Computed properties of BaYNaSe3 (Cmcm)

This crystal was built from BaYAgSe3 (Cmcm) by replacing Ag by Na.

How was it computed?
The geometry is from r2SCAN (VASP, 520 eV cutoff) under symmetry constraints. Single-point runs followed with G0W0@r2SCAN (VASP). Values from PBEsol (GPAW) follow a separate relaxation.

Computing times, on virtual CPUs of a shared Intel Xeon server
Method | k-points | One run
r2SCAN (VASP) | 7×7×3 | not given
r2SCAN (GPAW) | 7×7×3 | 15 min on 8 CPUs
PBEsol (GPAW) | 7×7×3 | 3.9 min on 6 CPUs
HSE06 (VASP) | 4×4×2 | not given
G0W0@r2SCAN (VASP) | 3×3×1 | not given
evGW0@r2SCAN (VASP) | 3×3×1 | not given
One run is the wall time to compute the 12-atom cell from scratch, at fixed geometry with those k-points, plus any analysis of its bands, orbitals and charges, which differs between methods.

The G0W0@r2SCAN k-mesh misses a band edge, which was reached by a step of 0.13 eV along the r2SCAN bands.

Where are the atoms?
{"space_group": "Cmcm (No. 63)", "abc_angstrom": [4.394, 14.25, 10.835], "angles": [90, 90, 90], "sites": [["Se", "4c", 0, 0.0779, 0.75], ["Se", "8f", 0, 0.6338, 0.0464], ["Y", "4a", 0, 0, 0], ["Na", "4c", 0, 0.5269, 0.25], ["Ba", "4c", 0, 0.2536, 0.25]]}

What does the calculation predict?
Property | Method and value
Band gap (eV) | r2SCAN gives 1.95, G0W0@r2SCAN gives 2.82, PBEsol gives 1.36
Formation energy (eV/atom) | r2SCAN gives −1.989, PBEsol gives −1.685
Volume per atom (Å³) | r2SCAN gives 28.27, PBEsol gives 27.22
Harmonic-mean electron mass (m_e) | r2SCAN gives 0.526, PBEsol gives 0.500
Harmonic-mean hole mass (m_e) | r2SCAN gives 0.57, PBEsol gives 0.47

In r2SCAN the gap is indirect; the valence edge is mainly Se p; the conduction edge is mainly Y d. The self-consistent evGW0@r2SCAN in the program VASP gives a band gap of 2.91 eV.

What is known of its stability?
At 0 K, the machine-learned potential MACE-MPA-0 finds no imaginary vibration in a supercell of 48 atoms.